Magnetic moments of ScVSi (Pnma)

The starting structure is that of ScFeSi (Pnma), with Fe replaced by V.

VASP relaxed the atoms and the lattice in PBE, with PBE PAW potentials (Si, Sc_sv, V_pv), a 520 eV cutoff, Gaussian smearing of 0.1 eV and 4×8×3 k-points along the computed cell's own vectors. The spins are collinear and spin–orbit coupling is left out, so no moment has an orbital part. An atom's moment is the part within a sphere round it, so the atoms' moments needn't add up to the cell's. In a test, a search of spin orders like the one below ended with antiparallel spins for three in four known antiferromagnets, and with parallel ones for seven in eight ferromagnets.

Computing times, on virtual CPUs of a shared server
Method | k-points | Work | Runs | Total CPU time
PBE (VASP) | 4×8×3 | 1 cell of 12 atoms, relaxed | 7 | 4.9 h
A total includes any relaxation, mostly from another method's geometry, and further runs for band edges, spin states, other properties or references, whose cells and meshes can differ.

The atoms moved far, or the cell changed much in shape, as it relaxed. So its bonds may not be those of the starting structure. The PBE formation energy is against the pure elements, each relaxed by the same method, and has no fitted corrections. In a test on known compounds, such values lay typically 0.05 eV per atom from measured enthalpies, and over 0.18 in one case of ten. It doesn't show whether the crystal is stable against other compounds.

Net spin moment of the 12-atom cell: PBE gives 0.00 μB
Formation energy: PBE gives −0.580 eV/atom
Volume: PBE gives 16.56 Å³ per atom

In PBE the state given has no atom with a moment of 0.1 μB or more, and no gap or one of under 0.1 eV. Its spins started with sizes of 2.5 μB on V. The crystal was first relaxed from a start with parallel spins, and two other patterns of signs were then tried at that geometry. The first state is the one given. The nearest other had antiparallel spins that cancel, and lay within 1 meV per atom of V of it, above or below. So small a difference leaves the true order open. The relaxation kept the symmetry of the atoms and their starting spins. Any distortions of under 0.02 Å were then averaged out.

The crystal is orthorhombic (Pnma). Its 12-atom cell in extended XYZ format, in Å:
12
Lattice="6.9568 0 0 0 3.527 0 0 0 8.0966" pbc="T T T"
Si 5.256 0.882 1.092
Si 1.778 0.882 2.956
Si 1.701 2.645 7.004
Si 5.179 2.645 5.141
Sc 3.158 2.645 1.364
Sc 0.321 0.882 5.413
Sc 6.636 2.645 2.684
Sc 3.799 0.882 6.732
V 4.267 0.882 3.585
V 0.788 0.882 0.464
V 6.169 2.645 7.633
V 2.69 2.645 4.512

Spin moments in μB, in the same order of atoms:
PBE: 0.00 0.00 0.00 0.00 0.00 0.00 0.00 0.00 0.00 0.00 0.00 0.00